Crystal record: Pt4CoCu5 (C2/m)

This crystal was built from Pt4NiCu5 (C2/m) by replacing Ni by Co.

How was it computed?
r2SCAN: meta-GGA DFT (VASP), gave the structure
PBEsol: plane-wave DFT (VASP), relaxed for itself
LDA+SOC: plane-wave DFT (VASP), at the r2SCAN geometry
SevenNet-l3i5: machine-learned potential, relaxed for itself

Computing times, on virtual CPUs of a shared AMD EPYC server
Method | k-points | One run
r2SCAN (VASP) | 8×8×6 | 59 min on 16 CPUs
PBEsol (VASP) | 8×8×6 | 5.4 min on 16 CPUs
LDA+SOC (VASP) | 8×8×6 | 8.9 min on 16 CPUs
SevenNet-l3i5 | n/a | under 1 s on 1 CPU
One run is the wall time to compute the 10-atom cell from scratch, at fixed geometry with those k-points, plus any analysis of its bands, orbitals and charges, which differs between methods.

r2SCAN tends to overstate a metal's moments. The density of states is a broadened average over interpolated bands, and can be 20% or more from the value at the Fermi level itself. The spins were started parallel, and another order may lie lower.

What does the calculation predict?
Property | Method and value
Formation energy (eV/atom) | r2SCAN gives −0.139, PBEsol gives −0.080, SevenNet-l3i5 gives −0.123
Spin moment per atom (μB) | r2SCAN gives 0.27, PBEsol gives 0.26, LDA+SOC gives 0.25
Volume per atom (Å³) | r2SCAN gives 13.19, PBEsol gives 12.89, SevenNet-l3i5 gives 13.28
Bulk modulus (GPa) | SevenNet-l3i5 gives 180
Density of states at E_F (states/eV per atom) | r2SCAN gives 0.52, PBEsol gives 0.86, LDA+SOC gives 0.95

It has no band gap in r2SCAN, and the states at the Fermi level are mainly Pt d and Cu d.

What is known of its stability?
At 0 K, SevenNet-l3i5 finds no imaginary vibration in a supercell of 80 atoms.

Where are the atoms?
Monoclinic, C2/m (No. 12), with a = 13.617 Å, b = 3.798 Å, c = 5.272 Å, β = 104.5°
Co 2a (0, 0, 0)
Cu 2c (0, 0, 1/2), 4i (0.1989, 0, 0.600), 4i (0.4006, 0, 0.205)
Pt 4i (0.1989, 0, 0.100), 4i (0.5952, 0, 0.302)